Crystal record: K2SnMg2Te4 (C2/m)

This crystal was built from Cs2SnZn2Te4 (C2/m) by replacing Cs by Tl, then replacing Zn by Mg, then replacing Tl by K.

We optimised the atoms and lattice with plane-wave r2SCAN in our DFT code, keeping the symmetry. For comparison we relaxed it with the hybrid HSE06 (our DFT code) and PBEsol (our DFT code).

Computing times, on virtual CPUs of a shared AMD EPYC server
Method | k-points | One run
r2SCAN (our DFT code) | 5×5×3 | 77 s on 1 CPU
PBEsol (our DFT code) | 5×5×3 | 48 s on 1 CPU
mBJ (VASP) | 5×5×3 | not given
MS1 (VASP) | 5×5×3 | not given
HSE06 (our DFT code) | 4×4×2 | 70 s on 2 CPUs
Hartree-Fock (VASP) | 3×3×2 | not given
One run is the wall time to compute the 9-atom cell from scratch, at fixed geometry with those k-points, plus any analysis of its bands, orbitals and charges, which differs between methods. Semilocal runs correct the energies, forces and stresses of HSE06 (our DFT code) for a coarse k-mesh, and a single run's time leaves them out.

Spin-orbit coupling is left out of the properties listed below, though the crystal holds Te. The HSE06 k-mesh is coarse, which can put its gap about 0.05 eV off.

data_K2SnMg2Te4
_symmetry_space_group_name_H-M 'C2/m'
_symmetry_Int_Tables_number 12
_cell_length_a 17.047
_cell_length_b 4.586
_cell_length_c 8.574
_cell_angle_alpha 90
_cell_angle_beta 109.77
_cell_angle_gamma 90
loop_
_atom_site_label
_atom_site_fract_x
_atom_site_fract_y
_atom_site_fract_z
Mg1 0.3286 0 0.0188
Sn1 0 0 0
Te1 0.2082 0 0.1875
Te2 0.4834 0 0.2506
K1 0.1224 0 0.5399

At 0 K, r2SCAN finds no imaginary vibration at the zone centre.

Property | Method and value
Band gap (eV) | r2SCAN gives 1.29, HSE06 gives 1.56, PBEsol gives 1.03
Formation energy (eV/atom) | r2SCAN gives −0.971, HSE06 gives −0.935, PBEsol gives −0.805
Volume per atom (Å³) | r2SCAN gives 35.04, HSE06 gives 35.10, PBEsol gives 33.66
Mean static permittivity | PBEsol gives 25.1
Bulk modulus (GPa) | PBEsol gives 21
Harmonic-mean electron mass (m_e) | PBEsol gives 0.445

In r2SCAN the gap is indirect; the valence edge is mainly Te p; the conduction edge is mainly Sn p. Hartree-Fock typically makes a semiconductor's gap 5.9 eV too wide. Hartree-Fock in the program VASP disagrees on the band gap, giving 6.15 eV. Local-orbital PBEsol in the program CP2K has no result, as its relaxation didn't settle in 14 steps.